Crystal record: Mn4CoIr3 (I4/mmm)

Mn4CoIr3 was built from Hf4FeIr3 (I4/mmm) by replacing Hf by Mn, then replacing Fe by Co.

How was it computed?
We optimised the atoms and lattice with plane-wave PBEsol in VASP, keeping the symmetry. For comparison we relaxed it with the machine-learned potential MACE-MPA-0.

Computing times, on virtual CPUs of a shared AMD EPYC server
Method | k-points | One run
PBEsol (VASP) | 9×9×9 | not given
r2SCAN (our DFT code) | 9×9×9 | 94 s on 4 CPUs
MACE-MPA-0 | n/a | under 1 s on 1 CPU
PBEsol+DMFT (w2dynamics) | 10×10×10 | not given
One run is the wall time to compute the 8-atom cell from scratch, at fixed geometry with those k-points, plus any analysis of its bands, orbitals and charges, which differs between methods. DMFT's k-points and times are for primitive cells, which can have fewer atoms, and one run covers its bands and all the iterations of its loop.

The formation energy's elemental references include antiferromagnetic fcc Mn. The anisotropy is the energy with the spins across an axis, as a mean over such directions, less that with them along it. Here that axis is the crystal's main axis of symmetry. It is the spin-orbit part alone, with no dipolar or shape energy, for a perfectly ordered crystal at 0 K, from the magnetic force theorem on a finer k-mesh than the one listed (in the first method, 16×16×16). In tests on 17 metals, PBEsol gave the measured sign for 16, but came within a factor of two for only 10. The spins were started parallel, and another order may lie lower.

Where are the atoms?
The crystal is tetragonal (I4/mmm). Its primitive cell in POSCAR format:
Mn4CoIr3
1.0
0 -4.1778 0
-4.1778 0 0
2.0889 -2.0889 -5.9451
Co Mn Ir
1 4 3
Direct
0 0 0
0.6214 0.8786 0.7571
0.3786 0.1214 0.2429
0.1214 0.3786 0.7571
0.8786 0.6214 0.2429
0.5 0.5 0
0.2511 0.7489 0.4978
0.7489 0.2511 0.5022

What does the calculation predict?
Property | Method and value
Formation energy (eV/atom) | PBEsol gives −0.044, MACE-MPA-0 gives −0.173
Spin moment per atom (μB) | PBEsol gives 1.97
Volume per atom (Å³) | PBEsol gives 12.97, MACE-MPA-0 gives 13.57
Magnetocrystalline anisotropy (positive for an easy axis), in meV/atom | PBEsol gives 0.007

It has no band gap in PBEsol, and the states at the Fermi level are mainly Mn d and Ir d. r2SCAN in our DFT code disagrees on the magnetocrystalline anisotropy (positive for an easy axis), giving −0.288 meV/atom. LDA in our DFT code disagrees on the magnetocrystalline anisotropy (positive for an easy axis), giving 0.171 meV/atom. Dynamical mean-field theory (PBEsol+DMFT in w2dynamics; U = 7.3 eV and J = 0.88 eV on Co d; U = 6 eV and J = 0.76 eV on Mn d) describes the paramagnet at 600 K. Such results depend on U and J. The paramagnet is a bad metal, in which d electrons of Mn scatter too strongly to form quasiparticles, so it has no mass enhancement. It has unscreened d moments of up to 3.4 μB.

What is known of its stability?
At 0 K, PBEsol in our DFT code finds no imaginary vibration at the zone centre.